Tetragonal Co6CuRuAl4 from first principles

Co6CuRuAl4 was built from Co3CuAl2 (P4mm; itself made from Al by substitution) by replacing 50% of the Cu by Ru in an ordered pattern.

We optimised the atoms and lattice with plane-wave PBEsol, keeping the symmetry. For comparison we relaxed it with the hybrid HSE06, the machine-learned potential PET-OMat-S and r2SCAN.

Computing times, on virtual CPUs of a shared AMD EPYC server
Method | k-points | One run
PBEsol | 7×7×7 | 1.7 min on 1 CPU
r2SCAN | 7×7×7 | 2 min on 1 CPU
HSE06 | 7×7×7 | 86 s on 16 CPUs
PET-OMat-S | n/a | under 1 s on 1 CPU
PBEsol+DMFT (w2dynamics) | 10×10×10 | not given
One run is the wall time to compute the 12-atom cell from scratch, at fixed geometry with those k-points, plus any analysis of its bands, orbitals and charges, which differs between methods. DMFT's k-points and times are for primitive cells, which can have fewer atoms, and one run covers its bands and all the iterations of its loop.

HSE06 tends to make a metal's bands too wide and its moments too large, so a GGA is often nearer to measurement. The density of states is a broadened average over interpolated bands, and can be 20% or more from the value at the Fermi level itself. Bulk Co6CuRuAl4 was computed with parallel spins. At its relaxed geometry under PBEsol, one antiparallel start ends within 15 meV per magnetic atom, so the true order is left open.

The crystal is tetragonal, I4mm (No. 107), with a = 3.904 Å, c = 18.250 Å. Its sites are Al 4b (0, 1/2, 0.0052), 2a (0, 0, 0.2485), 2a (0, 0, 0.7487); Co 2a (0, 0, 0.0920), 2a (0, 0, 0.5866), 4b (0, 1/2, 0.1656), 4b (0, 1/2, 0.3269); Ru 2a (0, 0, 0.4157); Cu 2a (0, 0, 0.9130).

Property | PBEsol | HSE06 | PET-OMat-S | r2SCAN
Formation energy (eV/atom) | −0.239 | n/a | −0.243 | n/a
Spin moment per atom (μB) | 0.58 | 0.92 | n/a | 0.83
Volume per atom (Å³) | 11.59 | n/a | 12.03 | n/a
Bulk modulus (GPa) | 188 | n/a | 163 | n/a
Density of states within 0.4 eV of E_F (states/eV per atom) | 0.97 | 0.21 | n/a | 0.70
Shear modulus (GPa) | 82 | n/a | 70 | n/a

It has no band gap in PBEsol, and the states at the Fermi level are mainly Co d. It has none in HSE06 either. Dynamical mean-field theory (PBEsol+DMFT in w2dynamics; U = 7.3 eV and J = 0.88 eV on Co d; U = 4.7 eV and J = 0.62 eV on Ru d) describes the paramagnet at 600 K. Such results depend on U and J. The paramagnet is a Fermi liquid. It has a mass enhancement of 2.1 and no large unscreened d moment.

At 0 K, PBEsol finds no imaginary vibration at the zone centre.